Relaxed structures: SrBiS2F

In SrBiS2F, every Sr atom was replaced by Ca or Ba. Each began in the structure of SrBiS2F, and the atoms and the lattice relaxed within its symmetry.

SrBiS2F (P4/nmm), relaxed in PBE+D3(BJ) (Quantum ESPRESSO):
{"group": "P4/nmm", "origin": 2, "cell": {"a": 4.022, "c": 13.925}, "sites": [["Bi", "2c", 0.25, 0.25, 0.3709], ["F", "2a", 0.25, 0.75, 0], ["S", "2c", 0.25, 0.25, 0.1917], ["S", "2c", 0.25, 0.25, 0.6073], ["Sr", "2c", 0.25, 0.25, 0.8954]]}

SrBiS2F (P4/nmm), relaxed in PBEsol+D3(BJ) (SIESTA):
{"group": "P4/nmm", "origin": 2, "cell": {"a": 4.007, "c": 13.626}, "sites": [["Bi", "2c", 0.25, 0.25, 0.3722], ["F", "2a", 0.25, 0.75, 0], ["S", "2c", 0.25, 0.25, 0.1879], ["S", "2c", 0.25, 0.25, 0.6064], ["Sr", "2c", 0.25, 0.25, 0.8952]]}

CaBiS2F (P4/nmm), relaxed in PBE+D3(BJ) (Quantum ESPRESSO):
{"group": "P4/nmm", "origin": 2, "cell": {"a": 3.923, "c": 13.729}, "sites": [["Bi", "2c", 0.25, 0.25, 0.365], ["Ca", "2c", 0.25, 0.25, 0.9036], ["F", "2a", 0.25, 0.75, 0], ["S", "2c", 0.25, 0.25, 0.1824], ["S", "2c", 0.25, 0.25, 0.6061]]}

CaBiS2F (P4/nmm), relaxed in PBEsol+D3(BJ) (SIESTA):
{"group": "P4/nmm", "origin": 2, "cell": {"a": 3.902, "c": 13.512}, "sites": [["Bi", "2c", 0.25, 0.25, 0.3657], ["Ca", "2c", 0.25, 0.25, 0.904], ["F", "2a", 0.25, 0.75, 0], ["S", "2c", 0.25, 0.25, 0.179], ["S", "2c", 0.25, 0.25, 0.6026]]}

BaBiS2F (P4/nmm), unstable to distortion according to a learned potential, relaxed in PBE+D3(BJ) (Quantum ESPRESSO):
{"group": "P4/nmm", "origin": 2, "cell": {"a": 4.138, "c": 14.314}, "sites": [["Ba", "2c", 0.25, 0.25, 0.8863], ["Bi", "2c", 0.25, 0.25, 0.3785], ["F", "2a", 0.25, 0.75, 0], ["S", "2c", 0.25, 0.25, 0.2047], ["S", "2c", 0.25, 0.25, 0.6054]]}

BaBiS2F (P4/nmm), unstable to distortion according to a learned potential, relaxed in PBEsol+D3(BJ) (SIESTA):
{"group": "P4/nmm", "origin": 2, "cell": {"a": 4.118, "c": 13.922}, "sites": [["Ba", "2c", 0.25, 0.25, 0.8866], ["Bi", "2c", 0.25, 0.25, 0.3795], ["F", "2a", 0.25, 0.75, 0], ["S", "2c", 0.25, 0.25, 0.1998], ["S", "2c", 0.25, 0.25, 0.6067]]}

BaBiS2F (P4/nmm), held on the lattice of SrBiS2F, relaxed in PBE+D3(BJ) (Quantum ESPRESSO):
{"group": "P4/nmm", "origin": 2, "cell": {"a": 4.022, "c": 13.919}, "sites": [["Ba", "2c", 0.25, 0.25, 0.8835], ["Bi", "2c", 0.25, 0.25, 0.3819], ["F", "2a", 0.25, 0.75, 0], ["S", "2c", 0.25, 0.25, 0.2053], ["S", "2c", 0.25, 0.25, 0.6077]]}

BaBiS2F (P4/nmm), held on the lattice of SrBiS2F, relaxed in PBEsol+D3(BJ) (SIESTA):
{"group": "P4/nmm", "origin": 2, "cell": {"a": 4.007, "c": 13.628}, "sites": [["Ba", "2c", 0.25, 0.25, 0.8841], ["Bi", "2c", 0.25, 0.25, 0.3826], ["F", "2a", 0.25, 0.75, 0], ["S", "2c", 0.25, 0.25, 0.201], ["S", "2c", 0.25, 0.25, 0.6097]]}
